Relaxed structures: Al2ZrN2

In Al2ZrN2, a fraction x of the Zr atoms was replaced by Hf. Every composition used one cell of 10 atoms with 2 of these sites, and the atoms and the lattice relaxed.

Al2ZrN2 (C2/m), relaxed in r2SCAN+D3(BJ) (our DFT code):
{"group": "C2/m", "cell": {"a": 5.148, "b": 2.977, "c": 7.684, "beta": 102.91}, "sites": [["Al", "4i", 0.2194, 0, 0.659], ["N", "4i", 0.0932, 0.5, 0.7796], ["Zr", "2a", 0, 0, 0]]}

Al2ZrN2 (C2/m), relaxed in rVV10 (our DFT code):
{"group": "C2/m", "cell": {"a": 5.23, "b": 3.024, "c": 7.773, "beta": 103.04}, "sites": [["Al", "4i", 0.2186, 0, 0.658], ["N", "4i", 0.0925, 0.5, 0.7786], ["Zr", "2a", 0, 0, 0]]}

Al2ZrN2 (C2/m), relaxed in BEEF-vdW (VASP):
{"group": "C2/m", "cell": {"a": 5.21, "b": 3.011, "c": 7.727, "beta": 103.05}, "sites": [["Al", "4i", 0.2189, 0, 0.6579], ["N", "4i", 0.0932, 0.5, 0.7801], ["Zr", "2a", 0, 0, 0]]}

Al2ZrN2 (C2/m), relaxed in r2SCAN+rVV10 (VASP):
{"group": "C2/m", "cell": {"a": 5.162, "b": 2.984, "c": 7.707, "beta": 102.99}, "sites": [["Al", "4i", 0.2189, 0, 0.6595], ["N", "4i", 0.0927, 0.5, 0.7796], ["Zr", "2a", 0, 0, 0]]}

Al2ZrN2 (C2/m), relaxed in HSE06+D3(BJ) (our DFT code):
{"group": "C2/m", "cell": {"a": 5.103, "b": 2.951, "c": 7.59, "beta": 103.02}, "sites": [["Al", "4i", 0.2189, 0, 0.6587], ["N", "4i", 0.0935, 0.5, 0.7809], ["Zr", "2a", 0, 0, 0]]}

Al4HfZrN4 (P2/m), relaxed in rVV10 (our DFT code):
{"group": "P2/m", "cell": {"a": 5.222, "b": 3.016, "c": 7.734, "beta": 103.01}, "sites": [["Al", "2m", 0.2196, 0, 0.657], ["Al", "2n", 0.2813, 0.5, 0.3443], ["Hf", "1a", 0, 0, 0], ["N", "2m", 0.4042, 0, 0.2199], ["N", "2n", 0.0921, 0.5, 0.7822], ["Zr", "1e", 0.5, 0.5, 0]]}

Al4HfZrN4 (P2/m), relaxed in BEEF-vdW (VASP):
{"group": "P2/m", "cell": {"a": 5.199, "b": 3.004, "c": 7.676, "beta": 103.04}, "sites": [["Al", "2m", 0.2196, 0, 0.6571], ["Al", "2n", 0.2813, 0.5, 0.3445], ["Hf", "1a", 0, 0, 0], ["N", "2m", 0.4031, 0, 0.2181], ["N", "2n", 0.0924, 0.5, 0.7847], ["Zr", "1e", 0.5, 0.5, 0]]}

Al4HfZrN4 (P2/m), relaxed in r2SCAN+rVV10 (VASP):
{"group": "P2/m", "cell": {"a": 5.15, "b": 2.975, "c": 7.648, "beta": 102.97}, "sites": [["Al", "2m", 0.2199, 0, 0.6588], ["Al", "2n", 0.2807, 0.5, 0.343], ["Hf", "1a", 0, 0, 0], ["N", "2m", 0.403, 0, 0.2183], ["N", "2n", 0.0923, 0.5, 0.7849], ["Zr", "1e", 0.5, 0.5, 0]]}

Al4HfZrN4 (P2/m), relaxed in HSE06+D3(BJ) (our DFT code):
{"group": "P2/m", "cell": {"a": 5.103, "b": 2.951, "c": 7.535, "beta": 103.09}, "sites": [["Al", "2m", 0.2195, 0, 0.657], ["Al", "2n", 0.2814, 0.5, 0.3444], ["Hf", "1a", 0, 0, 0], ["N", "2m", 0.4031, 0, 0.2166], ["N", "2n", 0.0933, 0.5, 0.7856], ["Zr", "1e", 0.5, 0.5, 0]]}

Al2HfN2 (C2/m), relaxed in r2SCAN+D3(BJ) (our DFT code):
{"group": "C2/m", "cell": {"a": 5.124, "b": 2.965, "c": 7.6, "beta": 103.01}, "sites": [["Al", "4i", 0.2188, 0, 0.6561], ["Hf", "2a", 0, 0, 0], ["N", "4i", 0.0952, 0.5, 0.7853]]}

Al2HfN2 (C2/m), relaxed in rVV10 (our DFT code):
{"group": "C2/m", "cell": {"a": 5.208, "b": 3.011, "c": 7.704, "beta": 103.05}, "sites": [["Al", "4i", 0.2185, 0, 0.6548], ["Hf", "2a", 0, 0, 0], ["N", "4i", 0.0946, 0.5, 0.7834]]}

Al2HfN2 (C2/m), relaxed in HSE06+D3(BJ) (our DFT code):
{"group": "C2/m", "cell": {"a": 5.1, "b": 2.952, "c": 7.49, "beta": 103.17}, "sites": [["Al", "4i", 0.218, 0, 0.6541], ["Hf", "2a", 0, 0, 0], ["N", "4i", 0.0955, 0.5, 0.7879]]}
